Relaxed structures: TaNiSi

Hydrostatic pressure was applied to TaNiSi. The atoms and the lattice relaxed at each pressure.

TaNiSi (F-43m), relaxed in WC (Quantum ESPRESSO):
{"group": "F-43m", "cell": {"a": 5.622}, "sites": [["Ni", "4a", 0, 0, 0], ["Si", "4c", 0.25, 0.25, 0.25], ["Ta", "4d", 0.25, 0.25, 0.75]]}

TaNiSi (F-43m), relaxed in vdW-DF3-opt1 (Quantum ESPRESSO):
{"group": "F-43m", "cell": {"a": 5.629}, "sites": [["Ni", "4a", 0, 0, 0], ["Si", "4c", 0.25, 0.25, 0.25], ["Ta", "4d", 0.25, 0.25, 0.75]]}

TaNiSi (F-43m), relaxed in LAK (VASP):
{"group": "F-43m", "cell": {"a": 5.686}, "sites": [["Ni", "4a", 0, 0, 0], ["Si", "4c", 0.25, 0.25, 0.25], ["Ta", "4d", 0.25, 0.25, 0.75]]}

TaNiSi (F-43m), relaxed in HSE12s (our DFT code):
{"group": "F-43m", "cell": {"a": 5.609}, "sites": [["Ni", "4a", 0, 0, 0], ["Si", "4c", 0.25, 0.25, 0.25], ["Ta", "4d", 0.25, 0.25, 0.75]]}

TaNiSi (F-43m), at 5 GPa, relaxed in r2SCAN (our DFT code):
{"group": "F-43m", "cell": {"a": 5.586}, "sites": [["Ni", "4a", 0, 0, 0], ["Si", "4c", 0.25, 0.25, 0.25], ["Ta", "4d", 0.25, 0.25, 0.75]]}

TaNiSi (F-43m), at 5 GPa, relaxed in PBEsol (our DFT code):
{"group": "F-43m", "cell": {"a": 5.567}, "sites": [["Ni", "4a", 0, 0, 0], ["Si", "4c", 0.25, 0.25, 0.25], ["Ta", "4d", 0.25, 0.25, 0.75]]}

TaNiSi (F-43m), at 5 GPa, relaxed in WC (Quantum ESPRESSO):
{"group": "F-43m", "cell": {"a": 5.577}, "sites": [["Ni", "4a", 0, 0, 0], ["Si", "4c", 0.25, 0.25, 0.25], ["Ta", "4d", 0.25, 0.25, 0.75]]}

TaNiSi (F-43m), at 5 GPa, relaxed in LAK (VASP):
{"group": "F-43m", "cell": {"a": 5.637}, "sites": [["Ni", "4a", 0, 0, 0], ["Si", "4c", 0.25, 0.25, 0.25], ["Ta", "4d", 0.25, 0.25, 0.75]]}

TaNiSi (F-43m), at 5 GPa, relaxed in HSE06 (our DFT code):
{"group": "F-43m", "cell": {"a": 5.577}, "sites": [["Ni", "4a", 0, 0, 0], ["Si", "4c", 0.25, 0.25, 0.25], ["Ta", "4d", 0.25, 0.25, 0.75]]}

TaNiSi (F-43m), at 5 GPa, relaxed in HSE12s (our DFT code):
{"group": "F-43m", "cell": {"a": 5.566}, "sites": [["Ni", "4a", 0, 0, 0], ["Si", "4c", 0.25, 0.25, 0.25], ["Ta", "4d", 0.25, 0.25, 0.75]]}

TaNiSi (F-43m), at 5 GPa, relaxed in AM05 (SIESTA):
{"group": "F-43m", "cell": {"a": 5.561}, "sites": [["Ni", "4a", 0, 0, 0], ["Si", "4c", 0.25, 0.25, 0.25], ["Ta", "4d", 0.25, 0.25, 0.75]]}

TaNiSi (F-43m), at 10 GPa, relaxed in r2SCAN (our DFT code):
{"group": "F-43m", "cell": {"a": 5.546}, "sites": [["Ni", "4a", 0, 0, 0], ["Si", "4c", 0.25, 0.25, 0.25], ["Ta", "4d", 0.25, 0.25, 0.75]]}

TaNiSi (F-43m), at 10 GPa, relaxed in PBEsol (our DFT code):
{"group": "F-43m", "cell": {"a": 5.528}, "sites": [["Ni", "4a", 0, 0, 0], ["Si", "4c", 0.25, 0.25, 0.25], ["Ta", "4d", 0.25, 0.25, 0.75]]}

TaNiSi (F-43m), at 10 GPa, relaxed in WC (Quantum ESPRESSO):
{"group": "F-43m", "cell": {"a": 5.537}, "sites": [["Ni", "4a", 0, 0, 0], ["Si", "4c", 0.25, 0.25, 0.25], ["Ta", "4d", 0.25, 0.25, 0.75]]}

TaNiSi (F-43m), at 10 GPa, relaxed in LAK (VASP):
{"group": "F-43m", "cell": {"a": 5.594}, "sites": [["Ni", "4a", 0, 0, 0], ["Si", "4c", 0.25, 0.25, 0.25], ["Ta", "4d", 0.25, 0.25, 0.75]]}

TaNiSi (F-43m), at 10 GPa, relaxed in HSE06 (our DFT code):
{"group": "F-43m", "cell": {"a": 5.537}, "sites": [["Ni", "4a", 0, 0, 0], ["Si", "4c", 0.25, 0.25, 0.25], ["Ta", "4d", 0.25, 0.25, 0.75]]}

TaNiSi (F-43m), at 10 GPa, relaxed in HSE12s (our DFT code):
{"group": "F-43m", "cell": {"a": 5.527}, "sites": [["Ni", "4a", 0, 0, 0], ["Si", "4c", 0.25, 0.25, 0.25], ["Ta", "4d", 0.25, 0.25, 0.75]]}

TaNiSi (F-43m), at 10 GPa, relaxed in AM05 (SIESTA):
{"group": "F-43m", "cell": {"a": 5.525}, "sites": [["Ni", "4a", 0, 0, 0], ["Si", "4c", 0.25, 0.25, 0.25], ["Ta", "4d", 0.25, 0.25, 0.75]]}

TaNiSi (F-43m), at 15 GPa, relaxed in r2SCAN (our DFT code):
{"group": "F-43m", "cell": {"a": 5.509}, "sites": [["Ni", "4a", 0, 0, 0], ["Si", "4c", 0.25, 0.25, 0.25], ["Ta", "4d", 0.25, 0.25, 0.75]]}

TaNiSi (F-43m), at 15 GPa, relaxed in PBEsol (our DFT code):
{"group": "F-43m", "cell": {"a": 5.492}, "sites": [["Ni", "4a", 0, 0, 0], ["Si", "4c", 0.25, 0.25, 0.25], ["Ta", "4d", 0.25, 0.25, 0.75]]}

TaNiSi (F-43m), at 15 GPa, relaxed in WC (Quantum ESPRESSO):
{"group": "F-43m", "cell": {"a": 5.501}, "sites": [["Ni", "4a", 0, 0, 0], ["Si", "4c", 0.25, 0.25, 0.25], ["Ta", "4d", 0.25, 0.25, 0.75]]}

TaNiSi (F-43m), at 15 GPa, relaxed in LAK (VASP):
{"group": "F-43m", "cell": {"a": 5.556}, "sites": [["Ni", "4a", 0, 0, 0], ["Si", "4c", 0.25, 0.25, 0.25], ["Ta", "4d", 0.25, 0.25, 0.75]]}

TaNiSi (F-43m), at 15 GPa, relaxed in HSE06 (our DFT code):
{"group": "F-43m", "cell": {"a": 5.502}, "sites": [["Ni", "4a", 0, 0, 0], ["Si", "4c", 0.25, 0.25, 0.25], ["Ta", "4d", 0.25, 0.25, 0.75]]}

TaNiSi (F-43m), at 15 GPa, relaxed in HSE12s (our DFT code):
{"group": "F-43m", "cell": {"a": 5.492}, "sites": [["Ni", "4a", 0, 0, 0], ["Si", "4c", 0.25, 0.25, 0.25], ["Ta", "4d", 0.25, 0.25, 0.75]]}

TaNiSi (F-43m), at 15 GPa, relaxed in AM05 (SIESTA):
{"group": "F-43m", "cell": {"a": 5.488}, "sites": [["Ni", "4a", 0, 0, 0], ["Si", "4c", 0.25, 0.25, 0.25], ["Ta", "4d", 0.25, 0.25, 0.75]]}

TaNiSi (F-43m), at 20 GPa, relaxed in r2SCAN (our DFT code):
{"group": "F-43m", "cell": {"a": 5.476}, "sites": [["Ni", "4a", 0, 0, 0], ["Si", "4c", 0.25, 0.25, 0.25], ["Ta", "4d", 0.25, 0.25, 0.75]]}

TaNiSi (F-43m), at 20 GPa, relaxed in PBEsol (our DFT code):
{"group": "F-43m", "cell": {"a": 5.458}, "sites": [["Ni", "4a", 0, 0, 0], ["Si", "4c", 0.25, 0.25, 0.25], ["Ta", "4d", 0.25, 0.25, 0.75]]}

TaNiSi (F-43m), at 20 GPa, relaxed in WC (Quantum ESPRESSO):
{"group": "F-43m", "cell": {"a": 5.468}, "sites": [["Ni", "4a", 0, 0, 0], ["Si", "4c", 0.25, 0.25, 0.25], ["Ta", "4d", 0.25, 0.25, 0.75]]}

TaNiSi (F-43m), at 20 GPa, relaxed in vdW-DF3-opt1 (Quantum ESPRESSO):
{"group": "F-43m", "cell": {"a": 5.473}, "sites": [["Ni", "4a", 0, 0, 0], ["Si", "4c", 0.25, 0.25, 0.25], ["Ta", "4d", 0.25, 0.25, 0.75]]}

TaNiSi (F-43m), at 20 GPa, relaxed in LAK (VASP):
{"group": "F-43m", "cell": {"a": 5.521}, "sites": [["Ni", "4a", 0, 0, 0], ["Si", "4c", 0.25, 0.25, 0.25], ["Ta", "4d", 0.25, 0.25, 0.75]]}

TaNiSi (F-43m), at 20 GPa, relaxed in HSE06 (our DFT code):
{"group": "F-43m", "cell": {"a": 5.469}, "sites": [["Ni", "4a", 0, 0, 0], ["Si", "4c", 0.25, 0.25, 0.25], ["Ta", "4d", 0.25, 0.25, 0.75]]}

TaNiSi (F-43m), at 20 GPa, relaxed in HSE12s (our DFT code):
{"group": "F-43m", "cell": {"a": 5.459}, "sites": [["Ni", "4a", 0, 0, 0], ["Si", "4c", 0.25, 0.25, 0.25], ["Ta", "4d", 0.25, 0.25, 0.75]]}

TaNiSi (F-43m), at 20 GPa, relaxed in AM05 (SIESTA):
{"group": "F-43m", "cell": {"a": 5.454}, "sites": [["Ni", "4a", 0, 0, 0], ["Si", "4c", 0.25, 0.25, 0.25], ["Ta", "4d", 0.25, 0.25, 0.75]]}
